Relaxed structures: Ga5Al3N8

In Ga5Al3N8, every Al atom was replaced by Sc or In. Each began in the structure of Ga5Al3N8, and the atoms and the lattice relaxed within its symmetry.

Ga5Al3N8 (P3m1), relaxed in r2SCAN+SOC:
{"group": "P3m1", "cell": {"a": 3.153, "c": 20.464}, "sites": [["Al", "1a", 0, 0, 0.5009], ["Al", "1a", 0, 0, 0.7493], ["Al", "1a", 0, 0, 0.9979], ["Ga", "1a", 0, 0, 0.2497], ["Ga", "1c", "2/3", "1/3", 0.1226], ["Ga", "1c", "2/3", "1/3", 0.377], ["Ga", "1c", "2/3", "1/3", 0.6256], ["Ga", "1c", "2/3", "1/3", 0.8741], ["N", "1a", 0, 0, 0.0904], ["N", "1a", 0, 0, 0.3452], ["N", "1a", 0, 0, 0.5933], ["N", "1a", 0, 0, 0.8418], ["N", "1c", "2/3", "1/3", 0.2181], ["N", "1c", "2/3", "1/3", 0.4728], ["N", "1c", "2/3", "1/3", 0.7214], ["N", "1c", "2/3", "1/3", 0.9699]]}

Ga5Sc3N8 (P3m1), relaxed in PBE:
{"group": "P3m1", "cell": {"a": 3.334, "c": 21.337}, "sites": [["Ga", "1a", 0, 0, 0.2498], ["Ga", "1c", "2/3", "1/3", 0.1293], ["Ga", "1c", "2/3", "1/3", 0.3705], ["Ga", "1c", "2/3", "1/3", 0.6237], ["Ga", "1c", "2/3", "1/3", 0.8764], ["N", "1a", 0, 0, 0.101], ["N", "1a", 0, 0, 0.3431], ["N", "1a", 0, 0, 0.5955], ["N", "1a", 0, 0, 0.8482], ["N", "1c", "2/3", "1/3", 0.2225], ["N", "1c", "2/3", "1/3", 0.4627], ["N", "1c", "2/3", "1/3", 0.7157], ["N", "1c", "2/3", "1/3", 0.9684], ["Sc", "1a", 0, 0, 0.0005], ["Sc", "1a", 0, 0, 0.495], ["Sc", "1a", 0, 0, 0.7477]]}

Ga5Sc3N8 (P3m1), relaxed in r2SCAN+SOC:
{"group": "P3m1", "cell": {"a": 3.305, "c": 21.154}, "sites": [["Ga", "1a", 0, 0, 0.2497], ["Ga", "1c", "2/3", "1/3", 0.1299], ["Ga", "1c", "2/3", "1/3", 0.3698], ["Ga", "1c", "2/3", "1/3", 0.6235], ["Ga", "1c", "2/3", "1/3", 0.8766], ["N", "1a", 0, 0, 0.102], ["N", "1a", 0, 0, 0.3428], ["N", "1a", 0, 0, 0.5957], ["N", "1a", 0, 0, 0.8488], ["N", "1c", "2/3", "1/3", 0.2228], ["N", "1c", "2/3", "1/3", 0.4617], ["N", "1c", "2/3", "1/3", 0.7152], ["N", "1c", "2/3", "1/3", 0.9683], ["Sc", "1a", 0, 0, 0.0009], ["Sc", "1a", 0, 0, 0.4946], ["Sc", "1a", 0, 0, 0.7478]]}

Ga5In3N8 (P3m1), relaxed in PBE:
{"group": "P3m1", "cell": {"a": 3.349, "c": 21.964}, "sites": [["Ga", "1a", 0, 0, 0.2505], ["Ga", "1c", "2/3", "1/3", 0.133], ["Ga", "1c", "2/3", "1/3", 0.3678], ["Ga", "1c", "2/3", "1/3", 0.6228], ["Ga", "1c", "2/3", "1/3", 0.8779], ["In", "1a", 0, 0, 0.0052], ["In", "1a", 0, 0, 0.4952], ["In", "1a", 0, 0, 0.7502], ["N", "1a", 0, 0, 0.1052], ["N", "1a", 0, 0, 0.34], ["N", "1a", 0, 0, 0.5951], ["N", "1a", 0, 0, 0.8502], ["N", "1c", "2/3", "1/3", 0.2226], ["N", "1c", "2/3", "1/3", 0.4564], ["N", "1c", "2/3", "1/3", 0.7114], ["N", "1c", "2/3", "1/3", 0.9665]]}

Ga5In3N8 (P3m1), relaxed in r2SCAN+SOC:
{"group": "P3m1", "cell": {"a": 3.312, "c": 21.741}, "sites": [["Ga", "1a", 0, 0, 0.2505], ["Ga", "1c", "2/3", "1/3", 0.1332], ["Ga", "1c", "2/3", "1/3", 0.3676], ["Ga", "1c", "2/3", "1/3", 0.6228], ["Ga", "1c", "2/3", "1/3", 0.878], ["In", "1a", 0, 0, 0.0054], ["In", "1a", 0, 0, 0.4951], ["In", "1a", 0, 0, 0.7503], ["N", "1a", 0, 0, 0.1055], ["N", "1a", 0, 0, 0.3399], ["N", "1a", 0, 0, 0.5951], ["N", "1a", 0, 0, 0.8503], ["N", "1c", "2/3", "1/3", 0.2227], ["N", "1c", "2/3", "1/3", 0.456], ["N", "1c", "2/3", "1/3", 0.7112], ["N", "1c", "2/3", "1/3", 0.9664]]}

Ga5Sc3N8 (P3m1), held on the lattice of Ga5Al3N8, relaxed in r2SCAN:
{"group": "P3m1", "cell": {"a": 3.154, "c": 20.456}, "sites": [["Ga", "1a", 0, 0, 0.2495], ["Ga", "1c", "2/3", "1/3", 0.1298], ["Ga", "1c", "2/3", "1/3", 0.3692], ["Ga", "1c", "2/3", "1/3", 0.623], ["Ga", "1c", "2/3", "1/3", 0.8763], ["N", "1a", 0, 0, 0.1025], ["N", "1a", 0, 0, 0.3422], ["N", "1a", 0, 0, 0.5958], ["N", "1a", 0, 0, 0.8491], ["N", "1c", "2/3", "1/3", 0.2225], ["N", "1c", "2/3", "1/3", 0.4608], ["N", "1c", "2/3", "1/3", 0.7144], ["N", "1c", "2/3", "1/3", 0.9677], ["Sc", "1a", 0, 0, 0.0024], ["Sc", "1a", 0, 0, 0.4957], ["Sc", "1a", 0, 0, 0.749]]}

Ga5Sc3N8 (P3m1), held on the lattice of Ga5Al3N8, relaxed in PBE:
{"group": "P3m1", "cell": {"a": 3.184, "c": 20.672}, "sites": [["Ga", "1a", 0, 0, 0.2495], ["Ga", "1c", "2/3", "1/3", 0.1294], ["Ga", "1c", "2/3", "1/3", 0.3698], ["Ga", "1c", "2/3", "1/3", 0.6232], ["Ga", "1c", "2/3", "1/3", 0.8763], ["N", "1a", 0, 0, 0.1017], ["N", "1a", 0, 0, 0.3424], ["N", "1a", 0, 0, 0.5956], ["N", "1a", 0, 0, 0.8486], ["N", "1c", "2/3", "1/3", 0.2223], ["N", "1c", "2/3", "1/3", 0.4615], ["N", "1c", "2/3", "1/3", 0.7148], ["N", "1c", "2/3", "1/3", 0.9679], ["Sc", "1a", 0, 0, 0.002], ["Sc", "1a", 0, 0, 0.4959], ["Sc", "1a", 0, 0, 0.749]]}

Ga5Sc3N8 (P3m1), held on the lattice of Ga5Al3N8, relaxed in r2SCAN+SOC:
{"group": "P3m1", "cell": {"a": 3.153, "c": 20.463}, "sites": [["Ga", "1a", 0, 0, 0.2495], ["Ga", "1c", "2/3", "1/3", 0.1299], ["Ga", "1c", "2/3", "1/3", 0.3693], ["Ga", "1c", "2/3", "1/3", 0.623], ["Ga", "1c", "2/3", "1/3", 0.8763], ["N", "1a", 0, 0, 0.1025], ["N", "1a", 0, 0, 0.3422], ["N", "1a", 0, 0, 0.5957], ["N", "1a", 0, 0, 0.8491], ["N", "1c", "2/3", "1/3", 0.2225], ["N", "1c", "2/3", "1/3", 0.4607], ["N", "1c", "2/3", "1/3", 0.7144], ["N", "1c", "2/3", "1/3", 0.9677], ["Sc", "1a", 0, 0, 0.0024], ["Sc", "1a", 0, 0, 0.4957], ["Sc", "1a", 0, 0, 0.749]]}
